Relaxed structures: Hf2ZrSn3N8

One point defect at a time was put into Hf2ZrSn3N8: N vacancy (site 5 of 8); Zr-on-Sn antisite (site 2 of 3); Sn vacancy (site 3 of 3). The perfect cell has 28 atoms. Its lattice was held, and the atoms relaxed.

A neutral N vacancy (site 5 of 8) in Hf2ZrSn3N8 (P1), 28-atom cell, spin-polarized, relaxed in PBEsol:
27
Lattice="-5.2993 -3.0601 4.3581 -0.0006 -6.124 -4.3636 5.3234 -3.0734 4.3754" pbc="T T T"
N 0.042 -6.138 -4.067
N 0.003 -6.138 -0.859
Sn -1.241 -7.809 -0.593
Sn 2.008 -6.491 -0.56
Sn -0.641 -4.232 -0.473
N -2.618 -7.374 0.929
N 2.286 -7.859 0.951
N 0.278 -3.223 1.079
Sn 3.938 -4.641 1.686
Sn -3.323 -3.433 1.659
N -2.601 -10.447 2.075
N 5.089 -6.311 2.12
N -2.47 -1.611 2.061
N 0.032 -6.068 2.474
Hf 1.343 -7.624 2.748
Zr -1.962 -6.526 2.676
Hf 0.537 -4.17 2.854
N 0.239 -9.282 3.207
N -2.748 -4.671 3.212
N 2.527 -4.323 3.177
N -2.394 -7.764 4.261
N 2.665 -7.37 4.285
Hf 0.7 -10.341 4.892
Hf -3.917 -4.593 4.914
Zr 3.338 -3.46 4.88
N -0.009 -6.183 5.763
Sn -0.576 -4.165 5.925

A neutral Zr-on-Sn antisite (site 2 of 3) in Hf2ZrSn3N8 (P1), 28-atom cell, relaxed in PBEsol:
28
Lattice="-5.2993 -3.0601 4.3581 -0.0006 -6.124 -4.3636 5.3234 -3.0734 4.3754" pbc="T T T"
N -0.012 -6.103 -4.1
N -0.001 -6.115 -0.859
Sn -1.308 -7.675 -0.552
Sn 1.985 -6.512 -0.497
Sn -0.675 -4.2 -0.528
Hf 1.324 -1.487 0.573
N 2.436 -7.776 1.045
N -2.648 -7.443 0.983
N 0.242 -3.175 0.983
Zr -0.666 -10.336 1.644
Sn 4.014 -4.644 1.65
Sn -3.302 -3.455 1.673
N -2.662 -10.482 2.132
N 5.136 -6.309 2.094
N -2.416 -1.644 2.08
N -0.002 -6.112 2.474
Hf 1.335 -7.626 2.744
Zr -1.994 -6.52 2.705
Hf 0.676 -4.199 2.694
N 0.255 -9.314 3.164
N -2.874 -4.711 3.232
N 2.662 -4.374 3.163
N -2.39 -7.783 4.274
N 2.652 -7.426 4.305
N -0.173 -3.2 4.255
Hf 0.69 -10.336 4.873
Zr 3.318 -3.454 4.885
N 0.028 -6.135 5.731

A neutral Sn vacancy (site 3 of 3) in Hf2ZrSn3N8 (P1), 28-atom cell, spin-polarized, relaxed in PBEsol:
27
Lattice="-5.2993 -3.0601 4.3581 -0.0006 -6.124 -4.3636 5.3234 -3.0734 4.3754" pbc="T T T"
N 0.109 -6.161 -4.15
N -0.049 -6.101 -0.897
Sn -1.457 -7.541 -0.456
Sn 1.905 -6.544 -0.545
Sn -0.683 -4.184 -0.461
N 2.553 -7.896 0.79
N -2.687 -7.234 1.149
N 0.309 -3.207 1.055
Sn 3.955 -4.637 1.72
N -2.8 -10.333 2.014
N 5.186 -6.218 2.197
N 0.292 -6.306 2.251
N 2.559 -10.082 2.44
Hf 1.531 -7.975 2.593
Hf 0.601 -4.337 2.752
Zr -1.643 -6.652 2.873
N 0.014 -9.303 3.234
N 2.599 -4.373 3.243
N -2.183 -4.778 3.478
N 2.646 -7.457 4.189
N -0.358 -3.156 4.248
N -2.422 -7.916 4.341
Hf -3.858 -4.641 4.751
Hf 0.659 -10.34 4.943
Zr 3.418 -3.568 4.97
N -0.441 -6.065 5.161
Sn -0.794 -4.234 6.005
